BaSr2Zr3O9 (P-3m1)

This crystal was modelled from BaTiO3 (P4mm) by replacing Ti by Zr, then replacing 66.7% of the Ba by Sr in an ordered pattern.

We optimised the atoms and lattice with plane-wave PBE in VASP, keeping the symmetry. We then ran the hybrid HSE06@PBE (GPAW) on the result. For comparison we relaxed it with the machine-learned potential MACE-MPA-0.

Computing times, on virtual CPUs of a shared server
Method | k-points | One run
PBE (VASP) | 5×5×3 | not given
HSE06@PBE (GPAW) | 3×3×2 | 7 min on 4 CPUs
MACE-MPA-0 | n/a | under 1 s on 1 CPU
One run is the wall time to compute the 15-atom cell from scratch, at fixed geometry with those k-points, plus any analysis of its bands, orbitals and charges, which differs between methods.

A machine-learned potential finds that this structure, once disturbed, distorts and gains at least 14 meV per atom.

Trigonal, P-3m1 (No. 164), with a = 5.935 Å, c = 7.265 Å
O 3e (0, 1/2, 0), 6i (0.3368, 0.1684, 0.337)
Zr 2d (2/3, 1/3, 0.166), 1b (0, 0, 1/2)
Ba 1a (0, 0, 0)
Sr 2d (1/3, 2/3, 0.343)

Zr has 6 O at 2.09 to 2.10 Å.

Property | PBE | HSE06@PBE | MACE-MPA-0
Band gap (eV) | 3.23 | 5.09 | n/a
Formation energy (eV/atom) | −3.280 | n/a | −3.361
Volume per atom (Å³) | 14.77 | n/a | 15.00
Harmonic-mean electron mass (m_e) | 0.507 | n/a | n/a

In PBE the gap is indirect; the valence edge is mainly O p; the conduction edge is mainly Zr d.

At 0 K, MACE-MPA-0 finds it unstable, with imaginary vibration at the zone centre (down to 135i cm⁻¹).